Relaxed structures: Mg10AlAs

A uniaxial stress strained Mg10AlAs along [010]. Positive strain is tensile. Indices refer to the conventional cell of the ordered crystal (Amm2). The atoms and the rest of the lattice relaxed, so that the only stress is the imposed one.

Mg10AlAs (Amm2), -2.4% uniaxial strain along [010], relaxed in PBEsol (VASP):
{"group": "Amm2", "cell": {"a": 10.223, "b": 3.109, "c": 15.812}, "sites": [["Al", "2a", 0, 0, 0.2217], ["As", "2b", 0.5, 0, 0.2249], ["Mg", "2a", 0, 0, 0.5593], ["Mg", "2a", 0, 0, 0.8838], ["Mg", "2b", 0.5, 0, 0.5619], ["Mg", "2b", 0.5, 0, 0.8801], ["Mg", "4c", 0.247, 0, 0.3316], ["Mg", "4c", 0.2495, 0, 0.6702], ["Mg", "4c", 0.253, 0, 0.999]]}

Mg10AlAs (Amm2), -1.2% uniaxial strain along [010], relaxed in PBEsol (VASP):
{"group": "Amm2", "cell": {"a": 10.199, "b": 3.147, "c": 15.742}, "sites": [["Al", "2a", 0, 0, 0.2207], ["As", "2b", 0.5, 0, 0.2255], ["Mg", "2a", 0, 0, 0.5584], ["Mg", "2a", 0, 0, 0.8823], ["Mg", "2b", 0.5, 0, 0.5622], ["Mg", "2b", 0.5, 0, 0.8802], ["Mg", "4c", 0.2471, 0, 0.332], ["Mg", "4c", 0.248, 0, 0.6706], ["Mg", "4c", 0.253, 0, 0.9994]]}

Mg10AlAs (Amm2), +1.2% uniaxial strain along [010], relaxed in PBEsol (VASP):
{"group": "Amm2", "cell": {"a": 10.134, "b": 3.223, "c": 15.67}, "sites": [["Al", "2a", 0, 0, 0.2193], ["As", "2b", 0.5, 0, 0.2261], ["Mg", "2a", 0, 0, 0.5565], ["Mg", "2a", 0, 0, 0.8809], ["Mg", "2b", 0.5, 0, 0.5618], ["Mg", "2b", 0.5, 0, 0.8799], ["Mg", "4c", 0.2473, 0, 0.333], ["Mg", "4c", 0.2473, 0, 0.6711], ["Mg", "4c", 0.2528, 0, 0.0003]]}

Mg10AlAs (Amm2), +2.4% uniaxial strain along [010], relaxed in PBEsol (VASP):
{"group": "Amm2", "cell": {"a": 10.059, "b": 3.262, "c": 15.659}, "sites": [["Al", "2a", 0, 0, 0.2187], ["As", "2b", 0.5, 0, 0.2264], ["Mg", "2a", 0, 0, 0.5554], ["Mg", "2a", 0, 0, 0.8806], ["Mg", "2b", 0.5, 0, 0.5611], ["Mg", "2b", 0.5, 0, 0.8798], ["Mg", "4c", 0.2473, 0, 0.3336], ["Mg", "4c", 0.2473, 0, 0.6713], ["Mg", "4c", 0.2525, 0, 0.0006]]}

Mg10AlAs (Amm2), +2.4% uniaxial strain along [010], other dimensions held, relaxed in PBEsol (VASP):
{"group": "Amm2", "cell": {"a": 10.177, "b": 3.262, "c": 15.7}, "sites": [["Al", "2a", 0, 0, 0.2189], ["As", "2b", 0.5, 0, 0.2266], ["Mg", "2a", 0, 0, 0.5559], ["Mg", "2a", 0, 0, 0.8804], ["Mg", "2b", 0.5, 0, 0.562], ["Mg", "2b", 0.5, 0, 0.8796], ["Mg", "4c", 0.2469, 0, 0.6713], ["Mg", "4c", 0.2473, 0, 0.3332], ["Mg", "4c", 0.2528, 0, 0.0005]]}
